HfV2S2Se4 (P3m1)

This crystal was derived from HfSn2S2Se4 (P3m1; itself made from SnSe2 by substitution) by replacing Sn by V.

Our DFT code relaxed the cell in r2SCAN+rVV10, with our DFT code's soft PAW datasets, plane waves to 500 eV, Gaussian smearing of 0.1 eV. That geometry also served for LDA (VASP). A copy was also relaxed with rVV10 (our DFT code).

Computing times, on virtual CPUs of a shared Intel Xeon server
Method | k-points | One run
r2SCAN+rVV10 (our DFT code) | 10×10×2 | 2.3 min on 4 CPUs
rVV10 (our DFT code) | 10×10×2 | 2.7 min on 2 CPUs
LDA (VASP) | 10×10×2 | not given
r2SCAN (our DFT code) | 10×10×2 | 2.7 min on 2 CPUs
SCAN+rVV10 (VASP) | 10×10×2 | not given
HISS (our DFT code) | 5×5×1 | 5.3 min on 2 CPUs
One run is the wall time to compute the 9-atom cell from scratch, at fixed geometry with those k-points, plus any analysis of its bands, orbitals and charges, which differs between methods.

r2SCAN+rVV10 tends to overstate a metal's moments. The formation energy's elemental references include the S8 molecule. Bulk HfV2S2Se4 was computed with parallel spins. At its relaxed geometry under rVV10, the lower of two antiparallel starts ends within 15 meV per magnetic atom, so the true order is left open.

The crystal is trigonal (P3m1). Its primitive cell in fractional coordinates:
a, b, c = 3.506, 3.506, 17.889 Å; α, β, γ = 90°, 90°, 120°
S 0.6667 0.3333 0.2556
S 0.3333 0.6667 0.0924
Se 0.6667 0.3333 0.5789
Se 0.3333 0.6667 0.4127
Se 0.6667 0.3333 0.9163
Se 0.3333 0.6667 0.7458
V 0 0 0.3258
V 0 0 0.6621
Hf 0 0 0.0104

Property | r2SCAN+rVV10 | rVV10 | LDA
Formation energy (eV/atom) | −1.138 | −0.937 | n/a
Spin moment per atom (μB) | 0.23 | 0.23 | 0.20
Volume per atom (Å³) | 21.15 | 21.62 | n/a
Bulk modulus (GPa) | n/a | 40 | n/a

It has no band gap in r2SCAN+rVV10, and the states at the Fermi level are mainly V d. The hybrid HSE06 in our DFT code has no result, as its electronic state failed the program's own checks. The hybrid HSE06 in the program VASP has no result, as it failed a test of convergence.

At 0 K, r2SCAN+rVV10 finds it unstable, with imaginary vibration at the zone centre (down to 97i cm⁻¹), though rVV10 finds no imaginary vibration at the zone centre.